Relaxed structures: SiGe

One point defect at a time was put into strained SiGe: Si vacancy; Ge vacancy. The perfect cell has 32 atoms. Its lattice was held, and the atoms relaxed.

SiGe (Imm2), under -1% of biaxial strain in the (001) plane ({100} on the underlying tetragonal axes), relaxed in LDA (CP2K):
{"group": "Imm2", "cell": {"a": 3.877, "b": 6.706, "c": 6.708}, "sites": [["Ge", "4d", 0, 0.1831, 0.8212], ["Si", "4d", 0, 0.1751, 0.1788]]}

A neutral Si vacancy in SiGe (Imm2), under -1% of biaxial strain in the (001) plane ({100} on the underlying tetragonal axes), 32-atom cell, relaxed in PBEsol (GPAW):
31
Lattice="6.7056 0 -6.8707 6.7056 0 6.8707 6.7056 -7.755 0" pbc="T T T"
Ge 8.07 -0.357 -5.573
Ge 5.545 -0.035 -5.618
Si 11.25 -5.836 -4.624
Ge 8.668 -1.939 -2.569
Ge 8.805 -5.801 -2.195
Ge 11.292 -5.8 -2.192
Ge 15.511 -5.831 -2.195
Ge 4.556 -1.939 -2.228
Ge 11.185 -1.939 -2.225
Si 5.534 -3.87 -1.231
Si 14.599 -3.854 -1.169
Si 7.896 -3.807 -1.235
Si 12.23 -3.847 -1.189
Si 7.896 -0.07 -1.235
Si 1.187 -0.024 -1.169
Si 5.534 -0.007 -1.231
Si 12.23 -0.031 -1.189
Ge 12.138 -7.74 1.187
Ge 14.643 -7.692 1.2
Ge 5.433 -3.892 1.187
Ge 7.938 -3.94 1.2
Ge 12.251 -3.842 1.253
Ge 14.775 -3.521 1.298
Si 8.876 -5.951 2.227
Si 11.25 -5.797 2.247
Si 15.582 -5.681 2.227
Si 4.584 -1.939 2.237
Si 8.843 -1.939 2.198
Si 11.197 -1.939 2.219
Ge 8.788 -1.939 4.613
Ge 11.292 -5.833 4.679

A neutral Si vacancy in SiGe (Imm2), under -1% of biaxial strain in the (001) plane ({100} on the underlying tetragonal axes), 32-atom cell, relaxed in LDA (CP2K):
31
Lattice="6.7056 0 -6.7079 6.7056 0 6.7079 6.7056 -7.755 0" pbc="T T T"
Ge 5.531 -0.027 -5.471
Ge 8.028 -0.278 -5.424
Si 11.246 -5.826 -4.527
Ge 8.703 -1.939 -2.449
Ge 4.547 -1.939 -2.156
Ge 11.194 -1.939 -2.174
Ge 8.816 -5.813 -2.134
Ge 11.28 -5.802 -2.124
Ge 15.522 -5.82 -2.134
Si 5.531 -3.872 -1.213
Si 14.59 -3.852 -1.156
Si 7.879 -3.83 -1.233
Si 12.231 -3.85 -1.175
Si 1.179 -0.026 -1.156
Si 5.531 -0.005 -1.213
Si 7.879 -0.048 -1.233
Si 12.231 -0.028 -1.175
Ge 12.168 -7.741 1.178
Ge 14.647 -7.708 1.174
Ge 5.462 -3.891 1.178
Ge 7.941 -3.924 1.174
Ge 12.237 -3.851 1.237
Ge 14.734 -3.6 1.284
Si 8.858 -1.939 2.132
Si 8.885 -5.923 2.156
Si 11.246 -5.807 2.181
Si 15.591 -5.709 2.156
Si 4.606 -1.939 2.159
Si 11.201 -1.939 2.155
Ge 8.801 -1.939 4.521
Ge 11.28 -5.831 4.584

A neutral Ge vacancy in SiGe (Imm2), under -1% of biaxial strain in the (001) plane ({100} on the underlying tetragonal axes), 32-atom cell, relaxed in PBEsol (GPAW):
31
Lattice="6.7056 0 -6.8707 6.7056 0 6.8707 6.7056 -7.755 0" pbc="T T T"
Ge 5.881 0 -5.496
Si 11.29 -5.879 -4.656
Si 8.773 -1.481 -4.749
Ge 15.472 -5.859 -2.289
Ge 8.766 -1.896 -2.289
Ge 8.833 -5.795 -2.236
Ge 11.303 -5.818 -2.222
Ge 4.597 -1.937 -2.222
Ge 11.26 -1.905 -2.199
Si 5.486 -3.893 -1.196
Si 7.851 -3.869 -1.237
Si 12.192 -3.862 -1.196
Si 14.557 -3.886 -1.237
Si 5.51 0 -1.172
Si 7.869 0 -1.17
Si 12.247 0 -1.098
Ge 7.961 -4.062 1.214
Ge 5.451 -3.872 1.247
Ge 12.156 -3.883 1.247
Ge 14.666 -3.693 1.214
Ge 7.98 0 1.244
Ge 5.516 0 1.259
Si 8.773 -6.274 2.122
Si 11.163 -5.86 2.226
Si 15.628 -5.741 2.188
Si 8.922 -2.014 2.188
Si 4.457 -1.895 2.226
Si 11.29 -1.876 2.215
Ge 8.833 -1.96 4.635
Ge 11.26 -5.85 4.672
Si 7.868 0 5.551

A neutral Ge vacancy in SiGe (Imm2), under -1% of biaxial strain in the (001) plane ({100} on the underlying tetragonal axes), 32-atom cell, relaxed in LDA (CP2K):
31
Lattice="6.7056 0 -6.7079 6.7056 0 6.7079 6.7056 -7.755 0" pbc="T T T"
Ge 5.808 0 -5.358
Si 11.264 -5.868 -4.563
Si 8.806 -1.615 -4.64
Ge 15.497 -5.852 -2.208
Ge 11.296 -5.819 -2.161
Ge 4.591 -1.936 -2.161
Ge 8.792 -1.903 -2.208
Ge 8.852 -5.794 -2.144
Ge 11.261 -1.908 -2.14
Si 5.497 -3.89 -1.19
Si 7.849 -3.865 -1.215
Si 12.203 -3.865 -1.19
Si 14.555 -3.89 -1.215
Si 5.523 0 -1.169
Si 7.87 0 -1.164
Si 12.259 0 -1.091
Ge 7.937 -4.009 1.204
Ge 5.453 -3.878 1.219
Ge 12.159 -3.877 1.219
Ge 14.643 -3.746 1.204
Ge 5.511 0 1.231
Ge 7.953 0 1.225
Si 8.806 -6.14 2.067
Si 15.614 -5.767 2.141
Si 8.908 -1.988 2.141
Si 11.264 -1.887 2.145
Si 11.182 -5.85 2.156
Si 4.477 -1.905 2.156
Ge 11.261 -5.847 4.568
Ge 8.852 -1.961 4.564
Si 7.865 0 5.394
